Relaxed structures: BaSr3F8

In BaSr3F8, one Sr atom in 6 was replaced by Cs, La or Lu. All runs used one cell of 24 atoms, in which the atoms and the lattice relaxed.

Cs substituting for Sr in BaSr3F8 (Pm-3m), 1 in 6, spin-polarized, relaxed in PBEsol (VASP):
{"group": "I4/mmm", "cell": {"a": 8.381, "c": 12.048}, "sites": [["Ba", "4c", 0, 0.5, 0], ["Cs", "2a", 0, 0, 0], ["F", "16n", 0, 0.2403, 0.3754], ["F", "16n", 0, 0.2658, 0.1419], ["Sr", "2b", 0, 0, 0.5], ["Sr", "8f", 0.25, 0.25, 0.25]]}

La substituting for Sr in BaSr3F8 (Pm-3m), 1 in 6, spin-polarized, relaxed in PBEsol (VASP):
{"group": "I4/mmm", "cell": {"a": 8.286, "c": 11.812}, "sites": [["Ba", "4c", 0, 0.5, 0], ["F", "16n", 0, 0.2367, 0.1282], ["F", "16n", 0, 0.2456, 0.3686], ["La", "2a", 0, 0, 0], ["Sr", "2b", 0, 0, 0.5], ["Sr", "8f", 0.25, 0.25, 0.25]]}

Lu substituting for Sr in BaSr3F8 (Pm-3m), 1 in 6, relaxed in PBEsol (VASP):
{"group": "I4/mmm", "cell": {"a": 8.297, "c": 11.509}, "sites": [["Ba", "4c", 0, 0.5, 0], ["F", "16n", 0, 0.2218, 0.1157], ["F", "16n", 0, 0.2409, 0.3715], ["Lu", "2a", 0, 0, 0], ["Sr", "2b", 0, 0, 0.5], ["Sr", "8f", 0.25, 0.25, 0.25]]}
